Cubic NaMoSe3 from first principles

NaMoSe3 was derived from NaWO3 (Pm-3m) by replacing W by Mo, then replacing O by Se.

The geometry is from LDA (VASP, 520 eV cutoff) under symmetry constraints. Values from the machine-learned potential PET-MAD-S 1.6 follow a separate relaxation.

Computing times, on virtual CPUs of a shared server
Method | k-points | One run
LDA (VASP) | 9×9×9 | 44 s on 1 CPU
r2SCAN+rVV10 (VASP) | 9×9×9 | 3.2 min on 1 CPU
PET-MAD-S 1.6 | n/a | under 1 s on 1 CPU
One run is the wall time to compute the 5-atom cell from scratch, at fixed geometry with those k-points, plus any analysis of its bands, orbitals and charges, which differs between methods.

A machine-learned potential finds that this structure, once disturbed, distorts and gains at least 257 meV per atom. The density of states is a broadened average over interpolated bands, and can be 20% or more from the value at the Fermi level itself.

The crystal is cubic (Pm-3m). Its primitive cell in POSCAR format:
NaMoSe3
1.0
4.9084 0 0
0 4.9084 0
0 0 4.9084
Se Na Mo
3 1 1
Direct
0.5 0 0
0 0.5 0
0 0 0.5
0.5 0.5 0.5
0 0 0

At 0 K, PET-MAD-S 1.6 finds it unstable, with imaginary vibration at the zone centre (down to 140i cm⁻¹).

Property | Method and value
Formation energy (eV/atom) | LDA gives −0.253
Volume per atom (Å³) | LDA gives 23.65, PET-MAD-S 1.6 gives 24.81
Bulk modulus (GPa) | LDA gives 79, PET-MAD-S 1.6 gives 68
Density of states at E_F (states/eV per atom) | LDA gives 0.71
Shear modulus (GPa) | LDA gives 23, PET-MAD-S 1.6 gives 5
Debye temperature from elasticity (K) | LDA gives 253, PET-MAD-S 1.6 gives 116

It has no band gap in LDA, and the states at the Fermi level are mainly Mo d and Se p.